Relaxed structures: Fe11CoNi4

A second Co atom was put on Fe sites at different distances from the first, in Co-doped Fe3Ni. All runs used one cell of 16 atoms, in which the atoms and the lattice relaxed.

Fe11CoNi4 (C2/m), spin-polarized, relaxed in r2SCAN:
{"group": "C2/m", "cell": {"a": 9.434, "b": 8.027, "c": 6.193, "beta": 128.5}, "sites": [["Co", "2a", 0, 0, 0], ["Fe", "2b", 0, 0.5, 0], ["Fe", "4i", 0.2488, 0, 0.4982], ["Fe", "8j", 0.0642, 0.2506, 0.3777], ["Fe", "8j", 0.1845, 0.2482, 0.1221], ["Ni", "4i", 0.1262, 0.5, 0.7507], ["Ni", "4i", 0.1273, 0, 0.7498]]}

Fe11CoNi4 (C2/m), spin-polarized, relaxed in PBEsol:
{"group": "C2/m", "cell": {"a": 9.301, "b": 7.927, "c": 6.117, "beta": 128.71}, "sites": [["Co", "2a", 0, 0, 0], ["Fe", "2b", 0, 0.5, 0], ["Fe", "4i", 0.2494, 0.5, 0.5008], ["Fe", "8j", 0.0659, 0.2492, 0.3797], ["Fe", "8j", 0.1836, 0.2487, 0.1204], ["Ni", "4i", 0.1248, 0.5, 0.7511], ["Ni", "4i", 0.1271, 0, 0.7497]]}

Fe5CoNi2 (P1), close pair, spin-polarized, relaxed in r2SCAN:
16
Lattice="4.0875 0.0011 4.6433 -0.8268 4.0147 4.6311 -0.8262 -4.0119 4.6288" pbc="T T T"
Ni 0.814 0.02 2.337
Co -0.03 -2.013 3.488
Fe -0.029 2.022 3.494
Fe -0.82 -0.014 4.617
Fe 1.643 0.007 4.635
Fe 0.825 -2.004 5.781
Fe 0.822 2.006 5.794
Ni -0.018 -0.009 6.943
Ni 2.455 0.009 6.953
Fe 1.62 -2.003 8.117
Fe 1.592 2.006 8.118
Co -1.651 0.005 9.249
Fe 0.797 -0.003 9.265
Fe 2.451 -2.024 10.415
Fe 2.464 2.031 10.442
Ni 1.627 -0.003 11.565

Fe5CoNi2 (P1), close pair, spin-polarized, relaxed in PBEsol:
16
Lattice="4.0264 -0.0002 4.5942 -0.8126 3.9561 4.5795 -0.8139 -3.958 4.5809" pbc="T T T"
Ni 0.809 0.021 2.307
Co -0.035 -1.986 3.459
Fe -0.036 1.988 3.456
Fe 1.605 -0.001 4.594
Fe 0.829 -1.988 5.722
Fe 0.819 1.984 5.728
Ni -0.008 -0.016 6.855
Ni 2.423 0.008 6.888
Fe 1.579 -1.988 8.035
Fe 1.563 1.985 8.033
Fe 0.784 -0.003 9.156
Fe 3.212 -0.006 9.164
Co 3.207 3.95 9.166
Fe 2.429 -1.992 10.3
Fe 2.435 1.992 10.326
Ni 1.612 -0.008 11.44

Fe5CoNi2 (P2/m), far pair, spin-polarized, relaxed in r2SCAN:
{"group": "P2/m", "cell": {"a": 4.705, "b": 4.011, "c": 4.914, "beta": 99.82}, "sites": [["Co", "1a", 0, 0, 0], ["Fe", "1c", 0, 0, 0.5], ["Fe", "2n", 0.2458, 0.5, 0.8793], ["Fe", "2n", 0.2499, 0.5, 0.379], ["Ni", "2m", 0.4951, 0, 0.751]]}

Fe5CoNi2 (P2/m), far pair, spin-polarized, relaxed in PBEsol:
{"group": "P2/m", "cell": {"a": 4.647, "b": 3.958, "c": 4.839, "beta": 99.58}, "sites": [["Co", "1a", 0, 0, 0], ["Fe", "1c", 0, 0, 0.5], ["Fe", "2n", 0.2468, 0.5, 0.8803], ["Fe", "2n", 0.2484, 0.5, 0.3801], ["Ni", "2m", 0.4971, 0, 0.7506]]}
